Computed properties of PdTa2S2Se4 (C2/m)

The starting structure is that of Ta2PdSe6 (C2/m), with 1/3 of the Se replaced by S in one ordered arrangement.

The geometry is from PBE+D3(BJ) (GPAW, 500 eV cutoff) under symmetry constraints.

Computing times, on virtual CPUs of a shared server
Method | k-points | One run
PBE+D3(BJ) (GPAW) | 10×10×10 | 13 min on 8 CPUs
One run is the wall time to compute the 9-atom cell from scratch, at fixed geometry with those k-points, plus any analysis of its bands, orbitals and charges, which differs between methods.

The density of states is a broadened average over interpolated bands, and can be 20% or more from the value at the Fermi level itself. The formation energy's elemental references include the S8 molecule. The k-mesh alone can make changes of about 3% in the density of states, so its trend here is hardly resolved.

The crystal is monoclinic (C2/m). Its primitive cell in JSON:
{"lattice_angstrom": [[0.0, 0.0, -3.315], [-3.7402, -4.728, 1.6575], [-8.0491, 4.7338, 1.6575]], "species": ["S", "S", "Se", "Se", "Se", "Se", "Pd", "Ta", "Ta"], "fractional": [[0.9892, 0.2099, 0.7685], [0.0108, 0.7901, 0.2315], [0.7699, 0.6681, 0.8717], [0.2301, 0.3319, 0.1283], [0.3489, 0.2309, 0.4668], [0.6511, 0.7691, 0.5332], [0.0, 0.0, 0.0], [0.3208, 0.9282, 0.7133], [0.6792, 0.0718, 0.2867]]}

Method | Formation energy (eV/atom) | Volume per atom (Å³) | Density of states at E_F (states/eV per atom)
PBE+D3(BJ) | −0.760 | 20.54 | 0.19

It has no band gap in PBE+D3(BJ), and the states at the Fermi level are mainly Ta d and Se p.